Tetragonal MgLuY from first principles

This crystal was modelled from MgLaY (I4mm) by replacing La by Lu.

Our DFT code relaxed the cell in r2SCAN, with our DFT code's soft PAW datasets, plane waves to 500 eV, Gaussian smearing of 0.1 eV. A copy was also relaxed with the hybrid HSE06 (our DFT code).

Computing times, on virtual CPUs of a shared AMD EPYC server
Method | k-points | One run
r2SCAN (our DFT code) | 9×9×9 | 38 s on 1 CPU
r2SCAN+rVV10 (our DFT code) | 9×9×9 | 56 s on 1 CPU
HSE06 (our DFT code) | 7×7×7 | 67 s on 2 CPUs
One run is the wall time to compute the 3-atom cell from scratch, at fixed geometry with those k-points, plus any analysis of its bands, orbitals and charges, which differs between methods.

The plasma energy is the unscreened one, from the bands' slopes on the Fermi surface, which was sampled on a fine grid of its own, and not on the k-mesh. It is not the plasmon's energy, which is shifted by transitions between bands. Among metals that have been measured, Drude fits to optical data mostly come within 10% of such values for simple and noble metals. They are up to about 40% lower for transition metals and their compounds, and lower still for strongly correlated ones. The mean over directions is a root mean square. The product ρλ of resistivity and mean free path follows from the Fermi surface alone, which was sampled on a fine grid of its own, and not on the k-mesh. It assumes one mean free path λ for all electrons, and gives neither ρ nor λ by itself. The smaller it is, the less resistivity a thin film's or wire's surfaces add. As a guide to real films it is rough: among metals that have been measured, fits to resistivity against thickness match it for some, and are larger for most, at times tenfold. The mean over directions is a harmonic one. HSE06 tends to make a metal's bands too wide and its moments too large, so a GGA is often nearer to measurement.

Property | Method and value
Formation energy (eV/atom) | r2SCAN gives −0.039, HSE06 gives −0.062
Volume per atom (Å³) | r2SCAN gives 28.36, HSE06 gives 28.77
Drude plasma energy (mean over directions), in eV | r2SCAN gives 2.78
Resistivity times mean free path, ρλ (mean over directions), in 10⁻¹⁶ Ω m² | r2SCAN gives 19.4

It has no band gap in r2SCAN, and the states at the Fermi level are mainly Y d and Lu d. It has none in HSE06 either. PBEsol in our DFT code disagrees on the resistivity times mean free path, ρλ (mean over directions), giving 12.6 × 10⁻¹⁶ Ω m². Local-orbital PBEsol in the program CP2K has no result, as it failed a test of convergence. The machine-learned potential SevenNet-l3i5 has no result, as it relaxes the parent to another structure.

At 0 K, PBEsol in our DFT code finds an imaginary vibration in a supercell of 192 atoms, which may only come from too few k-points.

Tetragonal, I4mm (No. 107), with a = 3.675 Å, c = 12.595 Å
Mg 2a (0, 0, 0.3441)
Y 2a (0, 0, 0.6833)
Lu 2a (0, 0, 0.9948)